Relaxed structures: V3Pd2

One point defect at a time was put into V3Pd2: C interstitial; O interstitial. The perfect cell has 25 atoms. Its lattice was held, and the atoms relaxed.

V3Pd2 (I4/mmm), relaxed in r2SCAN+D3(BJ)-ATM:
{"group": "I4/mmm", "cell": {"a": 2.963, "c": 15.705}, "sites": [["Pd", "4e", 0, 0, 0.1882], ["V", "2a", 0, 0, 0], ["V", "4e", 0, 0, 0.4085]]}

A neutral C interstitial in V3Pd2 (I4/mmm), 25-atom cell, relaxed in r2SCAN:
{"group": "I4/m", "cell": {"a": 6.639, "c": 15.763}, "sites": [["C", "2b", 0, 0, 0.5], ["Pd", "4e", 0, 0, 0.1909], ["Pd", "16i", 0.1073, 0.311, 0.3105], ["V", "2a", 0, 0, 0], ["V", "4e", 0, 0, 0.3824], ["V", "8h", 0.0963, 0.2971, 0.5], ["V", "16i", 0.0992, 0.2991, 0.0918]]}

A neutral C interstitial in V3Pd2 (I4/mmm), 25-atom cell, relaxed in PBEsol:
{"group": "I4/m", "cell": {"a": 6.594, "c": 15.635}, "sites": [["C", "2b", 0, 0, 0.5], ["Pd", "4e", 0, 0, 0.1917], ["Pd", "16i", 0.1078, 0.312, 0.3102], ["V", "2a", 0, 0, 0], ["V", "4e", 0, 0, 0.3817], ["V", "8h", 0.0961, 0.2968, 0.5], ["V", "16i", 0.0997, 0.2989, 0.0913]]}

A neutral C interstitial in V3Pd2 (I4/mmm), 25-atom cell, relaxed in r2SCAN+D3(BJ)-ATM:
{"group": "I4/m", "cell": {"a": 6.624, "c": 15.705}, "sites": [["C", "2b", 0, 0, 0.5], ["Pd", "4e", 0, 0, 0.1911], ["Pd", "16i", 0.1074, 0.3111, 0.3104], ["V", "2a", 0, 0, 0], ["V", "4e", 0, 0, 0.3822], ["V", "8h", 0.0963, 0.2972, 0.5], ["V", "16i", 0.0993, 0.299, 0.0919]]}

A neutral O interstitial in V3Pd2 (I4/mmm), 25-atom cell, relaxed in r2SCAN:
26
Lattice="-2.9689 -5.9378 0 5.9378 -2.9689 0 -1.4845 4.4534 7.8813" pbc="T T T"
V 2.969 -8.85 0.023
V 1.484 -4.396 1.35
V -1.503 -4.369 1.388
V 4.472 -4.424 1.388
V 1.397 -7.371 1.461
V 1.572 -1.422 1.461
O 2.969 -1.427 2.689
Pd 2.971 -5.982 2.952
Pd -0.002 -2.811 2.952
Pd 0 0.057 2.957
Pd 0.012 -5.421 3.082
Pd 2.957 -3.371 3.082
Pd 1.452 -1.428 4.93
Pd -1.452 1.542 4.93
Pd 1.484 -4.396 5.03
Pd -1.444 -1.474 4.965
Pd 1.444 1.588 4.965
V 0 0.057 6.415
V 0.014 -2.919 6.475
V -2.963 0.058 6.454
V 2.963 0.056 6.454
V -0.014 3.033 6.475
V -1.483 -1.408 7.854
V 1.49 -1.428 7.862
V -1.49 1.542 7.862
V 1.483 1.523 7.854

A neutral O interstitial in V3Pd2 (I4/mmm), 25-atom cell, relaxed in PBEsol:
26
Lattice="-2.9491 -5.8982 0 5.8982 -2.9491 0 -1.4745 4.4236 7.8175" pbc="T T T"
V 2.949 -8.791 0.025
V 1.475 -4.367 1.34
V 1.402 -7.32 1.435
V 4.44 -4.393 1.38
V -1.491 -4.341 1.38
V 1.547 -1.414 1.435
O 2.949 -1.418 2.638
Pd 2.949 -5.933 2.938
Pd 0 -2.801 2.938
Pd 0 0.057 2.944
Pd 0.014 -5.403 3.07
Pd 2.935 -3.331 3.07
Pd -1.429 -1.466 4.918
Pd 1.447 -1.421 4.882
Pd -1.447 1.534 4.882
Pd 1.429 1.58 4.918
Pd 1.475 -4.367 4.989
V 0.015 -2.9 6.429
V -2.94 0.06 6.405
V 0 0.057 6.369
V 2.94 0.053 6.405
V -0.015 3.013 6.429
V -1.472 -1.396 7.787
V 1.481 -1.419 7.8
V -1.481 1.533 7.8
V 1.472 1.509 7.787

A neutral O interstitial in V3Pd2 (I4/mmm), 25-atom cell, relaxed in r2SCAN+D3(BJ)-ATM:
26
Lattice="-2.9626 -5.9251 0 5.9251 -2.9626 0 -1.4813 4.4438 7.8525" pbc="T T T"
V 2.963 -8.831 0.024
V 1.481 -4.387 1.343
V -1.501 -4.359 1.384
V 4.464 -4.415 1.384
V 1.395 -7.356 1.456
V 1.567 -1.418 1.456
O 2.963 -1.424 2.686
Pd 2.963 -5.969 2.945
Pd -0.001 -2.805 2.945
Pd 0 0.057 2.952
Pd 0.012 -5.409 3.069
Pd 2.95 -3.365 3.069
Pd -1.44 -1.472 4.945
Pd 1.453 -1.425 4.907
Pd -1.453 1.539 4.907
Pd 1.44 1.586 4.945
Pd 1.481 -4.387 5.01
V -2.956 0.058 6.43
V 0 0.057 6.389
V 2.956 0.056 6.43
V 0.015 -2.912 6.451
V -0.015 3.026 6.451
V -1.48 -1.405 7.826
V 1.486 -1.425 7.833
V -1.486 1.539 7.833
V 1.48 1.519 7.826
